Relaxed structures: ZrPd8

Hydrostatic pressure was applied to ZrPd8. The atoms and the lattice relaxed at each pressure.

ZrPd8 (I4/mmm), at 2 GPa, relaxed in r2SCAN (VASP):
{"group": "I4/mmm", "cell": {"a": 8.355, "c": 3.947}, "sites": [["Pd", "8h", 0.1667, 0.1667, 0.5], ["Pd", "8i", 0, 0.3325, 0], ["Zr", "2a", 0, 0, 0]]}

ZrPd8 (I4/mmm), at 2 GPa, relaxed in PBEsol (VASP):
{"group": "I4/mmm", "cell": {"a": 8.279, "c": 3.909}, "sites": [["Pd", "8h", 0.1669, 0.1669, 0.5], ["Pd", "8i", 0, 0.3331, 0], ["Zr", "2a", 0, 0, 0]]}

ZrPd8 (I4/mmm), at 4 GPa, relaxed in r2SCAN (VASP):
{"group": "I4/mmm", "cell": {"a": 8.327, "c": 3.933}, "sites": [["Pd", "8h", 0.1668, 0.1668, 0.5], ["Pd", "8i", 0, 0.3326, 0], ["Zr", "2a", 0, 0, 0]]}

ZrPd8 (I4/mmm), at 4 GPa, relaxed in PBEsol (VASP):
{"group": "I4/mmm", "cell": {"a": 8.254, "c": 3.897}, "sites": [["Pd", "8h", 0.167, 0.167, 0.5], ["Pd", "8i", 0, 0.3331, 0], ["Zr", "2a", 0, 0, 0]]}

ZrPd8 (I4/mmm), at 8 GPa, relaxed in r2SCAN (VASP):
{"group": "I4/mmm", "cell": {"a": 8.277, "c": 3.908}, "sites": [["Pd", "8h", 0.1668, 0.1668, 0.5], ["Pd", "8i", 0, 0.3328, 0], ["Zr", "2a", 0, 0, 0]]}

ZrPd8 (I4/mmm), at 8 GPa, relaxed in PBEsol (VASP):
{"group": "I4/mmm", "cell": {"a": 8.207, "c": 3.873}, "sites": [["Pd", "8h", 0.167, 0.167, 0.5], ["Pd", "8i", 0, 0.3332, 0], ["Zr", "2a", 0, 0, 0]]}
